Relaxed structures: ZrTe

One point defect at a time was put into a sheet of ZrTe: Zr vacancy; Te vacancy; Zr-on-Te antisite. The perfect cell has 36 atoms. Its lattice was held, and the atoms relaxed.

A sheet of ZrTe, relaxed in r2SCAN:
36
Lattice="11.3849 0 0 0 11.3849 0 0 0 17.3733" pbc="T T F"
Te 1.897 0 6.535
Te 5.692 0 6.535
Te 9.487 0 6.535
Te 1.897 3.795 6.535
Te 5.692 3.795 6.535
Te 9.487 3.795 6.535
Te 1.897 7.59 6.535
Te 5.692 7.59 6.535
Te 9.487 7.59 6.535
Zr 0 1.897 7.801
Zr 3.795 1.897 7.801
Zr 7.59 1.897 7.801
Zr 0 5.692 7.801
Zr 3.795 5.692 7.801
Zr 7.59 5.692 7.801
Zr 0 9.487 7.801
Zr 3.795 9.487 7.801
Zr 7.59 9.487 7.801
Zr 1.897 0 9.572
Zr 5.692 0 9.572
Zr 9.487 0 9.572
Zr 1.897 3.795 9.572
Zr 5.692 3.795 9.572
Zr 9.487 3.795 9.572
Zr 1.897 7.59 9.572
Zr 5.692 7.59 9.572
Zr 9.487 7.59 9.572
Te 0 1.897 10.838
Te 3.795 1.897 10.838
Te 7.59 1.897 10.838
Te 0 5.692 10.838
Te 3.795 5.692 10.838
Te 7.59 5.692 10.838
Te 0 9.487 10.838
Te 3.795 9.487 10.838
Te 7.59 9.487 10.838

A sheet of ZrTe, relaxed in PBEsol:
36
Lattice="11.2468 0 0 0 11.2468 0 0 0 17.3733" pbc="T T F"
Te 1.874 0 6.56
Te 5.623 0 6.56
Te 9.372 0 6.56
Te 1.874 3.749 6.56
Te 5.623 3.749 6.56
Te 9.372 3.749 6.56
Te 1.874 7.498 6.56
Te 5.623 7.498 6.56
Te 9.372 7.498 6.56
Zr 0 1.874 7.816
Zr 3.749 1.874 7.816
Zr 7.498 1.874 7.816
Zr 0 5.623 7.816
Zr 3.749 5.623 7.816
Zr 7.498 5.623 7.816
Zr 0 9.372 7.816
Zr 3.749 9.372 7.816
Zr 7.498 9.372 7.816
Zr 1.874 0 9.558
Zr 5.623 0 9.558
Zr 9.372 0 9.558
Zr 1.874 3.749 9.558
Zr 5.623 3.749 9.558
Zr 9.372 3.749 9.558
Zr 1.874 7.498 9.558
Zr 5.623 7.498 9.558
Zr 9.372 7.498 9.558
Te 0 1.874 10.813
Te 3.749 1.874 10.813
Te 7.498 1.874 10.813
Te 0 5.623 10.813
Te 3.749 5.623 10.813
Te 7.498 5.623 10.813
Te 0 9.372 10.813
Te 3.749 9.372 10.813
Te 7.498 9.372 10.813

A neutral Zr vacancy in a sheet of ZrTe, 36-atom cell, relaxed in r2SCAN:
35
Lattice="11.3849 0 0 0 11.3849 0 0 0 17.3733" pbc="T T F"
Te 5.692 3.804 6.52
Te 1.906 7.59 6.52
Te 5.692 7.59 6.522
Te 9.479 7.59 6.52
Te 5.692 11.376 6.52
Te 1.891 0.006 6.643
Te 9.494 0.006 6.643
Te 1.891 3.789 6.643
Te 9.494 3.789 6.643
Zr 3.783 1.897 7.791
Zr 7.602 1.897 7.791
Zr 0 5.68 7.791
Zr 3.801 5.699 7.789
Zr 7.584 5.699 7.789
Zr 0 9.5 7.791
Zr 3.801 9.481 7.789
Zr 7.584 9.481 7.789
Zr 5.692 0.003 9.555
Zr 1.9 3.798 9.558
Zr 5.692 3.792 9.555
Zr 9.485 3.798 9.558
Zr 1.895 7.59 9.555
Zr 5.692 7.59 9.57
Zr 9.49 7.59 9.555
Zr 1.9 11.382 9.558
Zr 9.485 11.382 9.558
Te 0 1.897 10.765
Te 3.797 1.897 10.819
Te 7.588 1.897 10.819
Te 0 5.694 10.819
Te 3.799 5.697 10.84
Te 7.586 5.697 10.84
Te 0 9.486 10.819
Te 3.799 9.483 10.84
Te 7.586 9.483 10.84

A neutral Zr vacancy in a sheet of ZrTe, 36-atom cell, relaxed in PBEsol:
35
Lattice="11.2468 0 0 0 11.2468 0 0 0 17.3733" pbc="T T F"
Te 5.623 3.757 6.543
Te 1.882 7.498 6.543
Te 5.623 7.498 6.545
Te 9.365 7.498 6.543
Te 5.623 11.239 6.543
Te 1.859 0.015 6.664
Te 9.388 0.015 6.664
Te 1.859 3.734 6.664
Te 9.388 3.734 6.664
Zr 3.744 1.874 7.801
Zr 7.503 1.874 7.801
Zr 0 5.618 7.801
Zr 3.756 5.631 7.799
Zr 7.49 5.631 7.799
Zr 0 9.378 7.801
Zr 3.756 9.365 7.799
Zr 7.49 9.365 7.799
Zr 5.623 0.005 9.544
Zr 5.623 3.744 9.544
Zr 1.87 7.498 9.544
Zr 9.377 7.498 9.544
Zr 1.872 0.003 9.551
Zr 9.375 0.003 9.551
Zr 1.872 3.746 9.551
Zr 9.375 3.746 9.551
Zr 5.623 7.498 9.554
Te 0 1.874 10.772
Te 3.749 1.874 10.795
Te 7.497 1.874 10.795
Te 0 5.624 10.795
Te 3.75 5.625 10.813
Te 7.496 5.625 10.813
Te 0 9.372 10.795
Te 3.75 9.371 10.813
Te 7.496 9.371 10.813

A neutral Te vacancy in a sheet of ZrTe, 36-atom cell, spin-polarized, relaxed in r2SCAN:
35
Lattice="11.3849 0 0 0 11.3849 0 0 0 17.3733" pbc="T T F"
Te 5.591 0 6.519
Te 9.589 0 6.519
Te 1.897 3.694 6.519
Te 5.676 3.778 6.549
Te 9.504 3.778 6.549
Te 5.676 7.607 6.549
Te 9.504 7.607 6.549
Te 1.897 7.691 6.519
Zr 7.59 1.867 7.777
Zr 0.031 5.692 7.777
Zr 3.764 5.692 7.777
Zr 7.59 5.692 7.76
Zr 7.59 9.518 7.777
Zr 0.054 1.844 7.862
Zr 3.741 1.844 7.862
Zr 0.054 9.541 7.862
Zr 3.741 9.541 7.862
Zr 1.897 0 9.624
Zr 5.684 0 9.568
Zr 9.496 0 9.568
Zr 1.897 3.787 9.568
Zr 5.684 3.786 9.553
Zr 9.496 3.786 9.553
Zr 1.897 7.598 9.568
Zr 5.684 7.599 9.553
Zr 9.496 7.599 9.553
Te 7.59 1.894 10.806
Te 0.004 5.692 10.806
Te 3.791 5.692 10.806
Te 7.59 5.692 10.79
Te 7.59 9.491 10.806
Te 3.801 1.904 10.879
Te 11.379 1.904 10.879
Te 3.801 9.481 10.879
Te 11.379 9.481 10.879

A neutral Te vacancy in a sheet of ZrTe, 36-atom cell, spin-polarized, relaxed in PBEsol:
35
Lattice="11.2468 0 0 0 11.2468 0 0 0 17.3733" pbc="T T F"
Te 5.54 0 6.547
Te 9.455 0 6.547
Te 1.874 3.666 6.547
Te 1.874 7.581 6.547
Te 5.605 3.73 6.575
Te 9.391 3.73 6.575
Te 5.605 7.517 6.575
Te 9.391 7.517 6.575
Zr 7.498 1.847 7.786
Zr 0.028 5.623 7.786
Zr 3.721 5.623 7.786
Zr 7.498 5.623 7.771
Zr 7.498 9.4 7.786
Zr 0.051 1.823 7.867
Zr 3.698 1.823 7.867
Zr 0.051 9.423 7.867
Zr 3.698 9.423 7.867
Zr 5.616 3.742 9.545
Zr 9.379 3.742 9.545
Zr 5.616 7.505 9.545
Zr 9.379 7.505 9.545
Zr 1.874 0 9.611
Zr 5.615 0 9.559
Zr 9.38 0 9.559
Zr 1.874 3.741 9.559
Zr 1.874 7.506 9.559
Te 7.498 1.873 10.783
Te 0.002 5.623 10.783
Te 3.747 5.623 10.783
Te 7.498 5.623 10.77
Te 7.498 9.374 10.783
Te 3.755 1.881 10.855
Te 11.241 1.881 10.855
Te 3.755 9.366 10.855
Te 11.241 9.366 10.855

A neutral Zr-on-Te antisite in a sheet of ZrTe, 36-atom cell, spin-polarized, relaxed in r2SCAN:
36
Lattice="11.3849 0 0 0 11.3849 0 0 0 17.3733" pbc="T T F"
Zr 1.897 0 6.464
Te 5.538 0 6.506
Te 9.642 0 6.506
Te 1.897 3.641 6.506
Te 5.694 3.797 6.534
Te 9.486 3.797 6.534
Te 5.694 7.588 6.534
Te 9.486 7.588 6.534
Te 1.897 7.744 6.506
Zr 7.59 1.849 7.759
Zr 0.048 5.692 7.759
Zr 3.747 5.692 7.759
Zr 7.59 5.692 7.759
Zr 7.59 9.536 7.759
Zr 3.798 1.901 7.883
Zr 11.382 1.901 7.883
Zr 3.798 9.484 7.883
Zr 11.382 9.484 7.883
Zr 5.679 3.781 9.549
Zr 9.501 3.781 9.549
Zr 5.679 7.603 9.549
Zr 9.501 7.603 9.549
Zr 1.897 0 9.612
Zr 5.733 0 9.577
Zr 9.447 0 9.577
Zr 1.897 3.836 9.577
Zr 1.897 7.549 9.577
Te 7.59 1.914 10.831
Te 3.811 5.692 10.831
Te 7.59 5.692 10.773
Te 11.368 5.692 10.831
Te 7.59 9.471 10.831
Te 3.807 1.91 10.889
Te 11.373 1.91 10.889
Te 3.807 9.475 10.889
Te 11.373 9.475 10.889

A neutral Zr-on-Te antisite in a sheet of ZrTe, 36-atom cell, spin-polarized, relaxed in PBEsol (doubtful):
36
Lattice="11.2468 0 0 0 11.2468 0 0 0 17.3733" pbc="T T F"
Zr 1.874 0 6.456
Te 5.484 0 6.523
Te 9.512 0 6.523
Te 1.874 3.609 6.523
Te 1.874 7.638 6.523
Te 5.622 3.747 6.565
Te 9.374 3.747 6.565
Te 5.622 7.5 6.565
Te 9.374 7.5 6.565
Zr 7.498 1.821 7.774
Zr 0.053 5.623 7.774
Zr 3.696 5.623 7.774
Zr 7.498 5.623 7.788
Zr 7.498 9.425 7.774
Zr 0.01 1.865 7.893
Zr 3.739 1.865 7.893
Zr 0.01 9.382 7.893
Zr 3.739 9.382 7.893
Zr 5.618 3.743 9.536
Zr 9.378 3.743 9.536
Zr 5.618 7.503 9.536
Zr 9.378 7.503 9.536
Zr 1.874 0 9.563
Zr 5.658 0 9.556
Zr 9.338 0 9.556
Zr 1.874 3.783 9.556
Zr 1.874 7.463 9.556
Te 7.498 1.894 10.809
Te 3.768 5.623 10.809
Te 7.498 5.623 10.779
Te 11.227 5.623 10.809
Te 7.498 9.353 10.809
Te 3.762 1.888 10.877
Te 11.234 1.888 10.877
Te 3.762 9.359 10.877
Te 11.234 9.359 10.877
